Computed properties of Cu2CdSnS3Se (Cc)

This crystal was built from Cu2CdSnS3Se (Cm) by rearranging the Cu and Sn atoms into a pattern of space group Cc.

How was it computed?
The geometry is from r2SCAN (VASP, 500 eV cutoff) under symmetry constraints. Values from PBEsol (VASP) follow a separate relaxation.

Computing times, on virtual CPUs of a shared AMD EPYC server
Method | k-points | One run
r2SCAN (VASP) | 5×5×4 | not given
r2SCAN (GPAW) | 5×5×4 | 19 min on 8 CPUs
PBEsol (VASP) | 5×5×4 | not given
r2SCAN+rVV10 (VASP) | 5×5×4 | not given
r2SCAN-L (VASP) | 5×5×4 | not given
HSE06 (VASP) | 3×3×2 | not given
One run is the wall time to compute the 16-atom cell from scratch, at fixed geometry with those k-points, plus any analysis of its bands, orbitals and charges, which differs between methods.

The formation energy's elemental references include the S8 molecule. The density of states is a broadened average over interpolated bands, and can be 20% or more from the value at the Fermi level itself.

Where are the atoms?
The crystal is monoclinic (Cc). Its primitive cell in POSCAR format:
Cu2CdSnS3Se
1.0
0.0356 -3.9889 5.5786
0.0356 3.9889 5.5786
-7.9685 0 -0.0009
S Cu Sn Se Cd
6 4 2 2 2
Direct
0.3536 0.3935 0.4831
0.8935 0.8536 0.9831
0.8575 0.3942 0.7506
0.3373 0.8824 0.2495
0.3824 0.8373 0.7495
0.8942 0.3575 0.2506
0.2781 0.7502 0.4969
0.2502 0.7781 0.9969
0.2568 0.2276 0.263
0.7276 0.7568 0.763
0.7391 0.2294 0.999
0.7294 0.2391 0.499
0.3469 0.3961 0.0185
0.8961 0.8469 0.5185
0.2661 0.2143 0.7422
0.7143 0.7661 0.2422

What does the calculation predict?
Property | Method and value
Formation energy (eV/atom) | r2SCAN gives −0.427, PBEsol gives −0.341
Volume per atom (Å³) | r2SCAN gives 22.17, PBEsol gives 21.61
Density of states within 0.4 eV of E_F (states/eV per atom) | r2SCAN gives 0.31, PBEsol gives 0.33

It has no band gap in r2SCAN, and the states at the Fermi level are mainly Cu d and S p.

What is known of its stability?
At 0 K, the machine-learned potential PET-OMAD-S finds no imaginary vibration in a supercell of 64 atoms. In r2SCAN another ordering, of space group Cm, lies 84 meV/atom lower.